Relaxed structures: PtSi

In PtSi, every Pt atom was replaced by Ni or Pd. Each began in the structure of PtSi, and the atoms and the lattice relaxed within its symmetry.

NiSi (Pnma), relaxed in PBEsol (VASP):
{"group": "Pnma", "cell": {"a": 5.142, "b": 3.319, "c": 5.539}, "sites": [["Ni", "4c", 0.0091, 0.25, 0.813], ["Si", "4c", 0.1791, 0.25, 0.4157]]}

PdSi (Pnma), relaxed in PBEsol (VASP):
{"group": "Pnma", "cell": {"a": 5.587, "b": 3.419, "c": 6.089}, "sites": [["Pd", "4c", 0.0051, 0.25, 0.8103], ["Si", "4c", 0.1768, 0.25, 0.4269]]}

NiSi (Pnma), held on the lattice of PtSi, relaxed in PBEsol (VASP):
{"group": "Pnma", "cell": {"a": 5.58, "b": 3.603, "c": 5.925}, "sites": [["Ni", "4c", 0.0031, 0.75, 0.1986], ["Si", "4c", 0.1893, 0.25, 0.4187]]}

NiSi (Pnma), held on the lattice of PtSi, relaxed in LDA (GPAW):
{"group": "Pnma", "cell": {"a": 5.556, "b": 3.585, "c": 5.896}, "sites": [["Ni", "4c", 0.0047, 0.75, 0.2], ["Si", "4c", 0.1925, 0.25, 0.4181]]}
